LaSmO2S (P3m1)

This crystal was built from LaGdO2S (P3m1; itself made from Gd2O2S by substitution) by replacing Gd by Sm.

VASP relaxed the cell in PBE, with PBE PAW potentials (O, S, La, Sm), a 520 eV cutoff, Gaussian smearing of 0.1 eV. A copy was also relaxed with the machine-learned potential SevenNet-l3i5.

Computing times, on virtual CPUs of a shared server
Method | k-points | One run
PBE (VASP) | 12×12×6 | 6.7 min on 12 CPUs
SevenNet-l3i5 | n/a | under 1 s on 1 CPU
One run is the wall time to compute the 5-atom cell from scratch, at fixed geometry with those k-points, plus any analysis of its bands, orbitals and charges, which differs between methods.

The density of states is a broadened average over interpolated bands, and can be 20% or more from the value at the Fermi level itself. The formation energy's elemental references include the S8 molecule. PBE: The 4f electrons are frozen in the core as in Lu3+, so there are no 4f levels or moments; without U the 4f levels lie too near the Fermi level. The spins were started parallel, and another order may lie lower.

The crystal is trigonal, P3m1 (No. 156), with a = 3.999 Å, c = 6.845 Å. Its sites are O 1b (1/3, 2/3, 0.633), 1c (2/3, 1/3, 0.375); S 1a (0, 0, 0.991); La 1b (1/3, 2/3, 0.281); Sm 1c (2/3, 1/3, 0.720).

Property | PBE | SevenNet-l3i5
Formation energy (eV/atom) | −2.971 | −3.158
Spin moment per atom (μB) | 1.00 | n/a
Volume per atom (Å³) | 18.95 | 18.95
Bulk modulus (GPa) | n/a | 103
Density of states at E_F (states/eV per atom) | 1.18 | n/a

It has no band gap in PBE, and the states at the Fermi level are mainly Sm f. r2SCAN in the program VASP has no result, as it failed a test of convergence.

At 0 K, SevenNet-l3i5 finds no imaginary vibration in a supercell of 40 atoms.